Relaxed structures: CaPtF6

In CaPtF6, one Pt atom in 4 was replaced by Al, Ga or Sb. All runs used one cell of 32 atoms, in which the atoms and the lattice relaxed.

CaPtF6 (R-3), relaxed in r2SCAN:
{"group": "R-3", "cell": {"a": 5.223, "c": 14.867}, "sites": [["Ca", "3a", 0, 0, 0], ["F", "18f", 0.0011, 0.3004, 0.5771], ["Pt", "3b", 0, 0, 0.5]]}

CaPtF6 (R-3), relaxed in PBEsol:
{"group": "R-3", "cell": {"a": 5.389, "c": 14.59}, "sites": [["Ca", "3a", 0, 0, 0], ["F", "18f", 0.0211, 0.3021, 0.5776], ["Pt", "3b", 0, 0, 0.5]]}

CaPtF6 (R-3), relaxed in r2SCAN+D3(BJ):
{"group": "R-3", "cell": {"a": 5.134, "c": 14.896}, "sites": [["Ca", "3a", 0, 0, 0], ["F", "18f", 0.009, 0.7004, 0.4228], ["Pt", "3b", 0, 0, 0.5]]}

CaPtF6 (R-3), relaxed in HISS (doubtful: it relaxed to a cell whose proportions differ from the given one's by over 8%):
{"group": "R-3", "cell": {"a": 5.643, "c": 14.456}, "sites": [["Ca", "3a", 0, 0, 0], ["F", "18f", 0.0305, 0.4248, 0.2434], ["Pt", "3b", 0, 0, 0.5]]}

Al substituting for Pt in CaPtF6 (R-3), 1 in 4, spin-polarized, relaxed in r2SCAN:
{"group": "R-3", "cell": {"a": 10.401, "c": 14.64}, "sites": [["Al", "3b", 0, 0, 0.5], ["Ca", "3a", 0, 0, 0], ["Ca", "9e", 0, 0.5, 0], ["F", "18f", 0.0111, 0.6496, 0.5815], ["F", "18f", 0.0111, 0.1826, 0.9083], ["F", "18f", 0.0194, 0.8392, 0.7573], ["F", "18f", 0.026, 0.8722, 0.4278], ["Pt", "9d", 0, 0.5, 0.5]]}

Al substituting for Pt in CaPtF6 (R-3), 1 in 4, spin-polarized, relaxed in PBEsol:
{"group": "R-3", "cell": {"a": 10.68, "c": 14.45}, "sites": [["Al", "3b", 0, 0, 0.5], ["Ca", "3a", 0, 0, 0], ["Ca", "9e", 0, 0.5, 0], ["F", "18f", 0.0022, 0.6424, 0.5819], ["F", "18f", 0.0181, 0.831, 0.7575], ["F", "18f", 0.0192, 0.1824, 0.9092], ["F", "18f", 0.0371, 0.8827, 0.4267], ["Pt", "9d", 0, 0.5, 0.5]]}

Al substituting for Pt in CaPtF6 (R-3), 1 in 4, spin-polarized, relaxed in r2SCAN+D3(BJ):
{"group": "R-3", "cell": {"a": 10.234, "c": 14.654}, "sites": [["Al", "3b", 0, 0, 0.5], ["Ca", "3a", 0, 0, 0], ["Ca", "9e", 0, 0.5, 0], ["F", "18f", 0.0067, 0.1826, 0.9081], ["F", "18f", 0.0126, 0.6955, 0.9149], ["F", "18f", 0.0203, 0.8666, 0.4279], ["F", "18f", 0.0204, 0.8442, 0.7567], ["Pt", "9d", 0, 0.5, 0.5]]}

Ga substituting for Pt in CaPtF6 (R-3), 1 in 4, spin-polarized, relaxed in r2SCAN:
{"group": "R-3", "cell": {"a": 10.423, "c": 14.739}, "sites": [["Ca", "3a", 0, 0, 0], ["Ca", "9e", 0, 0.5, 0], ["F", "18f", 0.0085, 0.6492, 0.5799], ["F", "18f", 0.0136, 0.183, 0.909], ["F", "18f", 0.0173, 0.8612, 0.4248], ["F", "18f", 0.0188, 0.8382, 0.7582], ["Ga", "3b", 0, 0, 0.5], ["Pt", "9d", 0, 0.5, 0.5]]}

Ga substituting for Pt in CaPtF6 (R-3), 1 in 4, spin-polarized, relaxed in PBEsol:
{"group": "R-3", "cell": {"a": 10.721, "c": 14.535}, "sites": [["Ca", "3a", 0, 0, 0], ["Ca", "9e", 0, 0.5, 0], ["F", "18f", 0.0006, 0.358, 0.4202], ["F", "18f", 0.0183, 0.8298, 0.7578], ["F", "18f", 0.0222, 0.1828, 0.9098], ["F", "18f", 0.0281, 0.8711, 0.4238], ["Ga", "3b", 0, 0, 0.5], ["Pt", "9d", 0, 0.5, 0.5]]}

Ga substituting for Pt in CaPtF6 (R-3), 1 in 4, spin-polarized, relaxed in r2SCAN+D3(BJ):
{"group": "R-3", "cell": {"a": 10.254, "c": 14.75}, "sites": [["Ca", "3a", 0, 0, 0], ["Ca", "9e", 0, 0.5, 0], ["F", "18f", 0.0091, 0.183, 0.9088], ["F", "18f", 0.0116, 0.8558, 0.4248], ["F", "18f", 0.0132, 0.6936, 0.9136], ["F", "18f", 0.0195, 0.8429, 0.7578], ["Ga", "3b", 0, 0, 0.5], ["Pt", "9d", 0, 0.5, 0.5]]}

Sb substituting for Pt in CaPtF6 (R-3), 1 in 4, spin-polarized, relaxed in r2SCAN:
{"group": "R-3", "cell": {"a": 10.569, "c": 14.999}, "sites": [["Ca", "3a", 0, 0, 0], ["Ca", "9e", 0, 0.5, 0], ["F", "18f", 0.0001, 0.1548, 0.5803], ["F", "18f", 0.007, 0.3529, 0.4259], ["F", "18f", 0.0167, 0.8288, 0.7563], ["F", "18f", 0.0234, 0.183, 0.9109], ["Pt", "9d", 0, 0.5, 0.5], ["Sb", "3b", 0, 0, 0.5]]}

Sb substituting for Pt in CaPtF6 (R-3), 1 in 4, spin-polarized, relaxed in PBEsol:
{"group": "R-3", "cell": {"a": 10.996, "c": 14.678}, "sites": [["Ca", "3a", 0, 0, 0], ["Ca", "9e", 0, 0.5, 0], ["F", "18f", 0.0112, 0.313, 0.7595], ["F", "18f", 0.0121, 0.856, 0.419], ["F", "18f", 0.0167, 0.8161, 0.755], ["F", "18f", 0.0363, 0.1821, 0.9116], ["Pt", "9d", 0, 0.5, 0.5], ["Sb", "3b", 0, 0, 0.5]]}

Sb substituting for Pt in CaPtF6 (R-3), 1 in 4, spin-polarized, relaxed in r2SCAN+D3(BJ):
{"group": "R-3", "cell": {"a": 10.355, "c": 15.057}, "sites": [["Ca", "3a", 0, 0, 0], ["Ca", "9e", 0, 0.5, 0], ["F", "18f", 0.0009, 0.3472, 0.4257], ["F", "18f", 0.006, 0.1602, 0.5805], ["F", "18f", 0.0168, 0.8348, 0.7565], ["F", "18f", 0.0177, 0.1835, 0.911], ["Pt", "9d", 0, 0.5, 0.5], ["Sb", "3b", 0, 0, 0.5]]}

Sb substituting for Pt in CaPtF6 (R-3), 1 in 4, spin-polarized, relaxed in HISS (doubtful: it relaxed to a cell whose proportions differ from the given one's by over 8%):
{"group": "R-3", "cell": {"a": 11.54, "c": 14.546}, "sites": [["Ca", "3a", 0, 0, 0], ["Ca", "9e", 0, 0.5, 0], ["F", "18f", 0.0095, 0.2879, 0.762], ["F", "18f", 0.0186, 0.7927, 0.7536], ["F", "18f", 0.034, 0.8779, 0.42], ["F", "18f", 0.0633, 0.1813, 0.9107], ["Pt", "9d", 0, 0.5, 0.5], ["Sb", "3b", 0, 0, 0.5]]}
